Relaxed structures: MgZn2O3

In strained MgZn2O3, one Mg atom in 5 was replaced by Li, Al or Y. All runs used one cell of 30 atoms, in which the atoms and the lattice normal to the strained plane relaxed.

Al substituting for Mg in MgZn2O3 (I-4m2), under -2.4% of biaxial strain in the (001) plane, 1 in 5, relaxed in PBEsol:
{"group": "I-4", "cell": {"a": 7.066, "c": 13.98}, "sites": [["Al", "2a", 0, 0, 0], ["Mg", "8g", 0.1046, 0.2999, 0.5015], ["O", "2c", 0, 0.5, 0.25], ["O", "4f", 0, 0.5, 0.5824], ["O", "8g", 0.0923, 0.817, 0.0753], ["O", "8g", 0.0955, 0.7958, 0.4184], ["O", "8g", 0.1024, 0.8002, 0.7487], ["Zn", "4e", 0, 0, 0.3348], ["Zn", "8g", 0.0963, 0.3001, 0.8328], ["Zn", "8g", 0.1015, 0.3002, 0.1668]]}

Y substituting for Mg in MgZn2O3 (I-4m2), under -2.4% of biaxial strain in the (001) plane, 1 in 5, relaxed in PBEsol:
{"group": "I-4", "cell": {"a": 7.066, "c": 14.367}, "sites": [["Mg", "8g", 0.0848, 0.2968, 0.4993], ["O", "2c", 0, 0.5, 0.25], ["O", "4f", 0, 0.5, 0.5818], ["O", "8g", 0.0958, 0.802, 0.752], ["O", "8g", 0.108, 0.7822, 0.0869], ["O", "8g", 0.1086, 0.8046, 0.417], ["Y", "2a", 0, 0, 0], ["Zn", "4e", 0, 0, 0.3326], ["Zn", "8g", 0.1034, 0.3082, 0.8308], ["Zn", "8g", 0.1063, 0.3038, 0.1695]]}
